Relaxed structures: Co3Ru

In Co3Ru, one Ru atom in 6 was replaced by Fe, Pd or Ir. All runs used one cell of 24 atoms, in which the atoms and the lattice relaxed.

Co3Ru (P63/mmc), spin-polarized, relaxed in PBEsol (VASP):
{"group": "P6_3/mmc", "cell": {"a": 5.013, "c": 3.999}, "sites": [["Co", "6h", 0.1636, 0.3271, 0.75], ["Ru", "2c", "1/3", "2/3", 0.25]]}

Fe substituting for Ru in Co3Ru (P63/mmc), 1 in 6, spin-polarized, relaxed in PBEsol (VASP):
{"group": "R32", "cell": {"a": 8.653, "c": 11.98}, "sites": [["Co", "9d", 0, 0.8298, 0], ["Co", "9e", 0, 0.5036, 0.5], ["Co", "18f", 0.0002, 0.8315, 0.3336], ["Co", "18f", 0.0022, 0.5032, 0.1668], ["Fe", "3b", 0, 0, 0.5], ["Ru", "6c", 0, 0, 0.1671], ["Ru", "9d", 0, 0.3333, 0]]}

Pd substituting for Ru in Co3Ru (P63/mmc), 1 in 6, spin-polarized, relaxed in PBEsol (VASP):
{"group": "R32", "cell": {"a": 8.708, "c": 12.031}, "sites": [["Co", "9d", 0, 0.5036, 0], ["Co", "9e", 0, 0.8304, 0.5], ["Co", "18f", 0.0004, 0.8288, 0.1685], ["Co", "18f", 0.0027, 0.5047, 0.3333], ["Pd", "3a", 0, 0, 0], ["Ru", "6c", 0, 0, 0.3343], ["Ru", "9e", 0, 0.333, 0.5]]}

Ir substituting for Ru in Co3Ru (P63/mmc), 1 in 6, spin-polarized, relaxed in PBEsol (VASP):
{"group": "R32", "cell": {"a": 8.699, "c": 12.016}, "sites": [["Co", "9d", 0, 0.5033, 0], ["Co", "9e", 0, 0.8303, 0.5], ["Co", "18f", 0.0001, 0.8298, 0.1673], ["Co", "18f", 0.0011, 0.5034, 0.3334], ["Ir", "3a", 0, 0, 0], ["Ru", "6c", 0, 0, 0.3339], ["Ru", "9e", 0, 0.3327, 0.5]]}
